Relaxed structures: InGa2P2Sb

Films of InGa2P2Sb were cut with (010) or (100) faces. Each has the bulk's composition, and bare surfaces. Indices refer to the conventional cell of the ordered crystal (Imm2). The in-plane lattice was held at the bulk's, and all atoms relaxed.

InGa2P2Sb (Imm2), relaxed in HSE06:
{"group": "Imm2", "cell": {"a": 4.092, "b": 4.13, "c": 17.574}, "sites": [["Ga", "2a", 0, 0, 0.3373], ["Ga", "2a", 0, 0, 0.9847], ["In", "2a", 0, 0, 0.679], ["P", "2b", 0, 0.5, 0.4104], ["P", "2b", 0, 0.5, 0.764], ["Sb", "2b", 0, 0.5, 0.0746]]}

The (010) surface of InGa2P2Sb (Imm2), 8.2 Å film, relaxed in HSE06:
24
Lattice="17.5741 0 0 0 4.0901 0 0 0 19.1622" pbc="T T F"
P 3.898 0 6.19
Sb 16.335 0 6.156
P 10.581 0 6.416
Ga 9.439 2.045 6.854
Ga 2.933 2.045 6.974
In 14.805 2.045 7.132
In 5.479 0 8.189
Sb 7.326 2.045 8.39
Ga 0.018 0 8.509
Ga 11.603 0 8.56
P 1.34 2.045 8.691
P 12.898 2.045 8.756
P 4.111 0 10.407
P 10.127 0 10.471
Ga 2.816 2.045 10.603
Ga 8.805 2.045 10.653
Sb 16.113 0 10.772
In 14.266 2.045 10.973
In 6.018 0 12.03
Ga 11.72 0 12.188
Ga 0.652 0 12.308
P 1.794 2.045 12.746
Sb 7.548 2.045 13.006
P 12.685 2.045 12.972

The (010) surface of InGa2P2Sb (Imm2), 8.2 Å film, relaxed in PBEsol:
24
Lattice="17.471 0 0 0 4.0764 0 0 0 19.1622" pbc="T T F"
P 3.857 0 6.185
Sb 16.271 0 6.175
P 10.532 0 6.412
Ga 9.395 2.038 6.868
Ga 2.908 2.038 6.996
In 14.747 2.038 7.172
In 5.422 0 8.192
Sb 7.272 2.038 8.382
Ga 0.015 0 8.537
Ga 11.532 0 8.555
P 1.326 2.038 8.715
P 12.813 2.038 8.756
P 4.077 0 10.406
P 10.061 0 10.447
Ga 2.796 2.038 10.607
Ga 8.75 2.038 10.625
Sb 16.008 0 10.78
In 14.158 2.038 10.97
In 6.012 0 11.99
Ga 11.644 0 12.166
Ga 0.659 0 12.294
P 1.797 2.038 12.751
Sb 7.536 2.038 12.987
P 12.593 2.038 12.977

The (100) surface of InGa2P2Sb (Imm2), 8.1 Å film, relaxed in HSE06:
24
Lattice="4.1322 0 0 0 17.5741 0 0 0 19.1055" pbc="T T F"
Sb 0 7.591 6.121
P 0 1.753 6.281
P 0 12.609 6.417
In 2.066 13.972 6.808
Ga 2.066 2.766 6.969
Ga 2.066 8.772 7.175
Ga 0 0.366 8.199
Sb 2.066 16.325 8.273
In 0 5.953 8.437
P 2.066 4.432 8.606
Ga 0 11.709 8.607
P 2.066 10.409 8.842
P 0 1.622 10.263
Ga 2.066 2.921 10.498
P 0 13.219 10.5
In 2.066 14.741 10.668
Sb 0 7.538 10.832
Ga 2.066 9.153 10.907
Ga 0 17.559 11.931
Ga 0 11.553 12.136
In 0 5.185 12.298
P 2.066 3.822 12.688
P 2.066 10.54 12.824
Sb 2.066 16.378 12.984

The (100) surface of InGa2P2Sb (Imm2), 8.1 Å film, relaxed in PBEsol:
24
Lattice="4.1121 0 0 0 17.471 0 0 0 19.1055" pbc="T T F"
Sb 0 7.559 6.145
P 0 1.764 6.256
P 0 12.472 6.44
In 2.056 13.844 6.841
Ga 2.056 2.765 6.973
Ga 2.056 8.72 7.221
Ga 0 0.377 8.162
Sb 2.056 16.235 8.237
In 0 5.948 8.468
P 2.056 4.426 8.607
Ga 0 11.632 8.646
P 2.056 10.346 8.888
P 0 1.61 10.218
Ga 2.056 2.897 10.46
P 0 13.162 10.498
In 2.056 14.684 10.637
Sb 0 7.5 10.869
Ga 2.056 9.113 10.943
Ga 0 17.455 11.885
Ga 0 11.501 12.132
In 0 5.109 12.264
P 2.056 3.736 12.665
P 2.056 10.5 12.849
Sb 2.056 16.295 12.961

The (100) surface of InGa2P2Sb (Imm2), 8.1 Å film, relaxed in r2SCAN:
24
Lattice="4.1282 0 0 0 17.558 0 0 0 19.1055" pbc="T T F"
Sb 0 7.596 6.138
P 0 1.775 6.275
P 0 12.556 6.43
In 2.064 13.93 6.806
Ga 2.064 2.782 6.965
Ga 2.064 8.768 7.191
Ga 0 0.373 8.176
Sb 2.064 16.316 8.232
In 0 5.964 8.464
P 2.064 4.433 8.609
Ga 0 11.685 8.627
P 2.064 10.39 8.863
P 0 1.611 10.243
Ga 2.064 2.906 10.479
P 0 13.212 10.496
In 2.064 14.743 10.642
Sb 0 7.537 10.874
Ga 2.064 9.152 10.93
Ga 0 17.547 11.914
Ga 0 11.561 12.141
In 0 5.151 12.3
P 2.064 3.777 12.675
P 2.064 10.554 12.831
Sb 2.064 16.375 12.968
